CeScNi2Bi2 (P-4m2)

This crystal was modelled from LaNiBi (F-43m) by replacing 50% of the La by Ce in an ordered pattern, then replacing La by Sc.

How was it computed?
VASP relaxed the cell in PBEsol, with PBE PAW potentials (Sc_sv, Ni, Ce, Bi_d), a 500 eV cutoff, Gaussian smearing of 0.1 eV. That geometry also served for r2SCAN (VASP). A copy was also relaxed with the machine-learned potential PET-OMat-S.

Computing times, on virtual CPUs of a shared Intel Xeon server
Method | k-points | One run
PBEsol (VASP) | 8×8×5 | 7.4 min on 8 CPUs
r2SCAN (VASP) | 8×8×5 | 10 min on 6 CPUs
PET-OMat-S | n/a | under 1 s on 1 CPU
One run is the wall time to compute the 6-atom cell from scratch, at fixed geometry with those k-points, plus any analysis of its bands, orbitals and charges, which differs between methods.

PBEsol: Without U the 4f levels lie too near the Fermi level. The density of states is a broadened average over interpolated bands, and can be 20% or more from the value at the Fermi level itself. The spins were started parallel, and another order may lie lower.

Where are the atoms?
The crystal is tetragonal (P-4m2). Its primitive cell in POSCAR format:
CeScNi2Bi2
1.0
-3.1761 0 3.1761
3.1761 0 3.1761
0 6.355 0
Ni Ce Sc Bi
2 1 1 2
Direct
0 0.5 0.7423
0.5 0 0.2577
0 0 0
0.5 0.5 0.5
0 0 0.5
0.5 0.5 0

What is known of its stability?
At 0 K, PET-OMat-S finds no imaginary vibration in a supercell of 48 atoms.

What does the calculation predict?
Property | Method and value
Formation energy (eV/atom) | PBEsol gives −0.588, PET-OMat-S gives −0.560
Spin moment per atom (μB) | PBEsol gives 0.14, r2SCAN gives 0.16
Volume per atom (Å³) | PBEsol gives 21.37, PET-OMat-S gives 22.31
Bulk modulus (GPa) | PET-OMat-S gives 80
Density of states at E_F (states/eV per atom) | PBEsol gives 1.30, r2SCAN gives 0.36

It has no band gap in PBEsol, and the states at the Fermi level are mainly Ce f. In GPAW, PBEsol gives a density of states at E_F of 1.67 states/eV per atom.